Relaxed structures: PtPd2NiSi4

In PtPd2NiSi4, every Pd atom was replaced by Co, Ru or Ir. Each began in the structure of PtPd2NiSi4, and the atoms and the lattice relaxed within its symmetry.

PtCo2NiSi4 (Pm), held on the lattice of PtPd2NiSi4, relaxed in PBEsol (VASP):
{"group": "Pm", "cell": {"a": 5.443, "b": 3.465, "c": 5.925, "beta": 90.17}, "sites": [["Co", "1a", 0.4997, 0, 0.3008], ["Co", "1b", 0.0014, 0.5, 0.7976], ["Ni", "1b", 0.4944, 0.5, 0.6973], ["Pt", "1a", 0.0008, 0, 0.1951], ["Si", "1a", 0.1874, 0, 0.5879], ["Si", "1a", 0.683, 0, 0.912], ["Si", "1b", 0.3266, 0.5, 0.0742], ["Si", "1b", 0.8065, 0.5, 0.4352]]}
